Relaxed structures: AlBN2

In AlBN2, one Al atom in 8 was replaced by Cd or Pb. All runs used one cell of 32 atoms, in which the atoms and the lattice relaxed.

AlBN2 (Pmc21), relaxed in r2SCAN+rVV10:
{"group": "Pmc2_1", "cell": {"a": 2.82, "b": 5.0, "c": 4.548}, "sites": [["Al", "2a", 0, 0.3218, 0.4924], ["B", "2b", 0.5, 0.15, 0.0037], ["N", "2a", 0, 0.3102, 0.9052], ["N", "2b", 0.5, 0.1271, 0.3487]]}

Cd substituting for Al in AlBN2 (Pmc21), 1 in 8, spin-polarized, relaxed in r2SCAN:
32
Lattice="0 5.0869 4.5976 0 -5.1059 4.6186 5.6299 -0.0095 4.6081" pbc="T T T"
B 1.419 -0.794 2.293
Cd 0 1.732 2.263
N 0 -1.574 2.707
N 1.5 0.518 3.088
B 4.218 0.757 4.541
Al 0 -1.637 4.59
B 1.418 0.707 4.631
Al 2.821 -1.657 4.653
Al 0 3.454 4.678
N 0 -3.52 4.774
N 2.829 1.568 5.047
N 0 1.552 5.07
N 1.402 -0.682 5.332
N 4.212 -0.638 5.317
N 1.418 4.459 5.306
Al 2.773 -3.458 6.934
B 4.211 -0.804 6.901
B 1.379 -0.744 6.911
Al 2.857 1.638 6.924
Al 0 1.632 7.006
N 2.792 -1.625 7.366
N 0 -1.363 7.442
N 2.838 3.471 7.356
N 4.16 -4.455 7.589
N 1.47 0.642 7.578
N 4.13 0.508 7.696
B 1.412 0.747 9.149
B 4.212 0.698 9.239
Al 2.809 -1.667 9.261
N 2.801 1.559 9.655
N 4.228 -0.692 9.94
B 4.25 -0.754 11.519

Cd substituting for Al in AlBN2 (Pmc21), 1 in 8, spin-polarized, relaxed in PBEsol:
32
Lattice="0 5.0972 4.6011 0 -5.112 4.6174 5.6045 -0.0074 4.6093" pbc="T T T"
B 1.413 -0.791 2.295
Cd 0 1.74 2.263
N 0 -1.573 2.701
N 1.486 0.517 3.092
B 4.194 0.758 4.547
Al 0 -1.639 4.594
B 1.41 0.714 4.631
Al 2.808 -1.659 4.651
Al 0 3.455 4.683
N 0 -3.53 4.776
N 2.813 1.567 5.04
N 0 1.549 5.069
N 1.397 -0.671 5.339
N 4.193 -0.626 5.324
N 1.411 4.478 5.315
Al 2.752 -3.458 6.934
B 4.192 -0.799 6.904
B 1.384 -0.747 6.913
Al 2.853 1.647 6.926
Al 0 1.639 7.004
N 2.826 3.49 7.349
N 2.779 -1.614 7.357
N 0 -1.364 7.438
N 4.14 -4.469 7.597
N 1.465 0.636 7.589
N 4.119 0.51 7.701
B 4.194 0.707 9.24
B 1.41 0.75 9.157
Al 2.797 -1.666 9.26
N 2.792 1.559 9.649
N 4.207 -0.679 9.949
B 4.22 -0.755 11.522

Cd substituting for Al in AlBN2 (Pmc21), 1 in 8, spin-polarized, relaxed in r2SCAN+rVV10:
32
Lattice="0 5.0823 4.5935 0 -5.101 4.6141 5.6191 -0.0093 4.6038" pbc="T T T"
B 1.416 -0.794 2.291
Cd 0 1.732 2.259
N 0 -1.573 2.703
N 1.495 0.517 3.086
B 4.209 0.757 4.537
Al 2.815 -1.656 4.648
Al 0 -1.635 4.585
B 1.414 0.708 4.628
Al 0 3.449 4.675
N 0 -3.516 4.769
N 2.823 1.567 5.042
N 0 1.551 5.065
N 1.399 -0.681 5.328
N 4.204 -0.636 5.312
N 1.415 4.456 5.302
Al 2.766 -3.454 6.927
B 4.203 -0.803 6.895
B 1.378 -0.744 6.905
Al 2.853 1.638 6.917
Al 0 1.631 7
N 2.833 3.469 7.349
N 2.786 -1.623 7.359
N 0 -1.362 7.436
N 4.151 -4.451 7.581
N 1.469 0.641 7.571
N 4.124 0.508 7.69
B 1.41 0.748 9.141
B 4.205 0.699 9.231
Al 2.804 -1.665 9.252
N 2.796 1.558 9.646
N 4.22 -0.69 9.931
B 4.241 -0.754 11.509

Pb substituting for Al in AlBN2 (Pmc21), 1 in 8, spin-polarized, relaxed in r2SCAN:
32
Lattice="0 5.1148 4.6297 0 -5.0996 4.6129 5.7088 0.0076 4.6213" pbc="T T T"
B 1.489 -0.789 2.301
Pb 0 1.723 2.296
N 0 -1.567 2.676
N 1.572 0.514 3.113
Al 0 -1.595 4.547
B 4.261 0.773 4.526
N 0 -3.508 4.69
Al 2.856 -1.646 4.662
B 1.468 0.718 4.65
Al 0 3.502 4.792
N 0 1.581 5.084
N 2.874 1.585 5.07
N 4.25 -0.608 5.33
N 1.459 4.499 5.338
N 1.414 -0.679 5.351
Al 2.835 -3.456 6.946
B 4.22 -0.781 6.923
B 1.398 -0.706 6.937
Al 0 1.652 7.028
Al 2.874 1.651 6.954
N 2.83 -1.613 7.382
N 2.879 3.494 7.391
N 0 -1.273 7.535
N 4.23 -4.429 7.574
N 1.479 0.678 7.582
N 4.137 0.522 7.734
B 1.448 0.781 9.147
Al 2.853 -1.639 9.284
B 4.24 0.726 9.272
N 2.835 1.593 9.691
N 4.295 -0.671 9.972
B 4.311 -0.698 11.559

Pb substituting for Al in AlBN2 (Pmc21), 1 in 8, spin-polarized, relaxed in PBEsol:
32
Lattice="0 5.1215 4.6345 0 -5.1033 4.6144 5.6848 0.0091 4.6244" pbc="T T T"
B 1.476 -0.79 2.302
Pb 0 1.729 2.292
N 0 -1.565 2.667
N 1.559 0.508 3.121
Al 0 -1.593 4.549
B 4.241 0.777 4.533
N 0 -3.512 4.688
Al 2.844 -1.645 4.664
B 1.454 0.726 4.658
Al 0 3.503 4.794
N 0 1.572 5.082
N 2.857 1.584 5.066
N 4.234 -0.595 5.339
N 1.451 4.517 5.349
N 1.408 -0.67 5.361
Al 2.819 -3.456 6.949
B 4.209 -0.78 6.926
B 1.401 -0.712 6.944
Al 0 1.651 7.031
Al 2.866 1.657 6.959
N 2.815 -1.603 7.378
N 2.87 3.509 7.388
N 0 -1.274 7.536
N 4.21 -4.441 7.585
N 1.475 0.672 7.595
N 4.125 0.517 7.746
B 1.444 0.786 9.158
Al 2.841 -1.636 9.288
B 4.23 0.735 9.282
N 2.828 1.593 9.69
N 4.277 -0.66 9.986
B 4.284 -0.703 11.568

Pb substituting for Al in AlBN2 (Pmc21), 1 in 8, spin-polarized, relaxed in r2SCAN+rVV10:
32
Lattice="0 5.1098 4.6261 0 -5.0935 4.6081 5.6977 0.0082 4.6171" pbc="T T T"
B 1.485 -0.788 2.299
Pb 0 1.723 2.291
N 0 -1.565 2.672
N 1.567 0.514 3.111
Al 0 -1.593 4.542
B 4.252 0.774 4.522
B 1.463 0.72 4.647
N 0 -3.503 4.683
Al 2.85 -1.644 4.658
Al 0 3.498 4.79
N 0 1.578 5.08
N 2.867 1.585 5.065
N 1.411 -0.678 5.346
N 4.242 -0.606 5.326
N 1.456 4.496 5.335
Al 2.828 -3.451 6.939
B 4.213 -0.78 6.916
B 1.397 -0.706 6.931
Al 2.87 1.651 6.948
Al 0 1.651 7.023
N 2.824 -1.61 7.375
N 2.874 3.491 7.384
N 0 -1.272 7.53
N 4.22 -4.424 7.566
N 1.477 0.678 7.575
N 4.131 0.522 7.728
B 1.446 0.782 9.139
Al 2.848 -1.636 9.275
B 4.235 0.728 9.264
N 2.83 1.593 9.682
N 4.287 -0.67 9.963
B 4.301 -0.698 11.549
